Relaxed structures: NiAs2

One point defect at a time was put into NiAs2: Ni vacancy; Li interstitial. The perfect cell has 30 atoms. Its lattice was held, and the atoms relaxed.

NiAs2 (P-1), relaxed in PBEsol (VASP):
{"group": "P-1", "cell": {"a": 4.435, "b": 4.435, "c": 5.935, "alpha": 69.51, "beta": 69.51, "gamma": 83.81}, "sites": [["As", "2i", 0.1832, 0.3937, 0.3348], ["As", "2i", 0.3933, 0.1829, 0.8348], ["Ni", "1c", 0, 0.5, 0], ["Ni", "1f", 0.5, 0, 0.5]]}

A neutral Ni vacancy in NiAs2 (P-1), 30-atom cell, relaxed in PBEsol (VASP):
{"group": "P-1", "cell": {"a": 8.386, "b": 8.563, "c": 8.778, "alpha": 106.84, "beta": 104.39, "gamma": 111.99}, "sites": [["As", "2i", 0.0394, 0.2932, 0.0759], ["As", "2i", 0.093, 0.8154, 0.3949], ["As", "2i", 0.1073, 0.9836, 0.2055], ["As", "2i", 0.1636, 0.529, 0.534], ["As", "2i", 0.2463, 0.0868, 0.6851], ["As", "2i", 0.2693, 0.5911, 0.9781], ["As", "2i", 0.3167, 0.7978, 0.8246], ["As", "2i", 0.3572, 0.3192, 0.1232], ["As", "2i", 0.4316, 0.8687, 0.2658], ["As", "2i", 0.487, 0.4085, 0.5867], ["Ni", "1e", 0.5, 0.5, 0], ["Ni", "2i", 0.1157, 0.9188, 0.8253], ["Ni", "2i", 0.206, 0.3109, 0.6152], ["Ni", "2i", 0.3083, 0.7093, 0.4121], ["Ni", "2i", 0.3926, 0.0893, 0.1858]]}

A neutral Li interstitial in NiAs2 (P-1), 30-atom cell, relaxed in PBEsol (VASP):
31
Lattice="2.7902 5.9244 -5.2386 6.0911 -2.9622 -5.2391 -3.8117 -5.9244 -5.2375" pbc="T T T"
Ni 5.446 -1.452 -13.104
As 1.894 -0.711 -12.154
Li 3.109 -5.112 -11.996
As 4.22 -0.623 -11.337
Ni 4.363 -4.436 -10.16
Ni 0.965 -1.605 -10.225
As 3.281 -2.41 -9.87
As 0.04 0.571 -9.846
As 0.331 -5.333 -9.674
As 6.998 0.556 -9.583
As 2.73 -5.27 -8.792
As -0.555 -2.362 -8.609
As 2.927 0.657 -8.635
As 6.331 3.46 -8.558
Ni 5.201 1.351 -8.208
Ni -1.078 -4.54 -7.907
Ni 2.67 -1.475 -7.894
As 4.935 -0.857 -7.284
As 1.66 2.298 -7.23
As 2.39 -3.592 -6.977
As -0.728 -0.589 -6.83
As 4.258 2.373 -6.222
As 4.687 -3.68 -6.099
As 1.579 -0.665 -6.034
As -1.189 -3.714 -5.714
Ni 1.08 -4.393 -5.26
Ni 1.609 1.42 -5.072
Ni 4.887 -1.615 -5.039
As 1.204 -2.34 -4.245
As 0.483 0.576 -3.224
Ni -0.244 -1.545 -2.667
